AuCoPO4 (Cmcm)

The starting structure is that of NaFePO4 (Cmcm), with Fe replaced by Co, and Na replaced by Au.

VASP relaxed the atoms and the lattice in PBE+U, with PBE PAW potentials (O, P, Co, Au), a 520 eV cutoff, Gaussian smearing of 0.05 eV, U = 3.32 eV on Co d and 5×4×3 k-points along the computed cell's own vectors. r2SCAN was run once at that geometry, with no U, from the same starting spins. The spins are collinear and spin–orbit coupling is left out, so no moment has an orbital part. An atom's moment is the part within a sphere round it, so the atoms' moments needn't add up to the cell's. In a test, such moments on V to Ni lay typically 0.2 to 0.4 μB from measured ordered moments. In a test, a search of spin orders like the one below ended with antiparallel spins for three in four known antiferromagnets, and with parallel ones for seven in eight ferromagnets.

Computing times, on virtual CPUs of a shared Intel Xeon server
Method | k-points | Work | Runs | Total CPU time
PBE+U (VASP) | 5×4×3 | 1 cell of 28 atoms, relaxed | 8 | 5.3 h
r2SCAN (VASP) | 5×4×3 | 1 cell of 28 atoms, fixed geometry | 1 | 93 min
A total includes any relaxation, mostly from another method's geometry, and further runs for band edges, spin states, other properties or references, whose cells and meshes can differ.

A machine-learned potential finds that the relaxed structure, once disturbed, distorts and gains about 144 meV per atom or more. The PBE+U formation energy is against the pure elements, each relaxed by the same method but with no U on Co. It includes the fitted corrections of Wang et al. (2021) that the Materials Project uses: −0.687 eV for each O and −1.638 eV for each Co. In a test on known compounds, such values lay typically 0.05 eV per atom from measured enthalpies, and over 0.18 in one case of ten. It doesn't show whether the crystal is stable against other compounds.

Property | Method and value
Net spin moment of the 28-atom cell | PBE+U gives 0.00 μB, r2SCAN gives 0.00 μB
Formation energy | PBE+U gives −1.585 eV/atom
Volume | PBE+U gives 11.79 Å³ per atom

In PBE+U the state given has antiparallel spins that cancel, and a gap at the computed k-points. Its spins started with sizes of 4 μB on Co. The cell was doubled to hold this order. The crystal was first relaxed from a start with parallel spins, and two other patterns of signs were then tried at that geometry. The lower lay 3 meV per atom of Co below the first state, so it was relaxed in its turn and is the one given. The first had parallel spins, with a net moment of 12.00 μB for this cell. So small a difference leaves the true order open. The relaxation kept the symmetry of the atoms and their starting spins. Any distortions of under 0.02 Å were then averaged out.

The crystal is orthorhombic (Cmcm). Its 28-atom cell in POSCAR format:
AuCoPO4
1.0
-2.749 4.4349 0
0 0 -6.7712
-8.2471 -4.4349 0
O P Co Au
16 4 4 4
Direct
0.7186 0.25 0.5816
0.5131 0.75 0.6501
0.9869 0.25 0.8499
0.7814 0.75 0.9184
0.4187 0.0654 0.8604
0.4187 0.4346 0.8604
0.0813 0.5654 0.6396
0.0813 0.9346 0.6396
0.2186 0.25 0.0816
0.0131 0.75 0.1501
0.4869 0.25 0.3499
0.2814 0.75 0.4184
0.9187 0.0654 0.3604
0.9187 0.4346 0.3604
0.5813 0.5654 0.1396
0.5813 0.9346 0.1396
0.2619 0.25 0.9127
0.2381 0.75 0.5873
0.7619 0.25 0.4127
0.7381 0.75 0.0873
0.75 0 0.75
0.75 0.5 0.75
0.25 0 0.25
0.25 0.5 0.25
0.2559 0.75 0.9147
0.2441 0.25 0.5853
0.7559 0.75 0.4147
0.7441 0.25 0.0853

Spin moments in μB, in the same order of atoms:
PBE+U: 0.03 0.04 0.04 0.03 0.03 0.03 0.03 0.03 −0.03 −0.04 −0.04 −0.03 −0.03 −0.03 −0.03 −0.03 0.00 0.00 0.00 0.00 2.76 2.76 −2.76 −2.76 0.00 0.00 0.00 0.00
r2SCAN: 0.04 0.05 0.05 0.04 0.04 0.04 0.04 0.04 −0.04 −0.05 −0.05 −0.04 −0.04 −0.04 −0.04 −0.04 0.00 0.00 0.00 0.00 2.73 2.73 −2.73 −2.73 0.00 0.00 0.00 0.00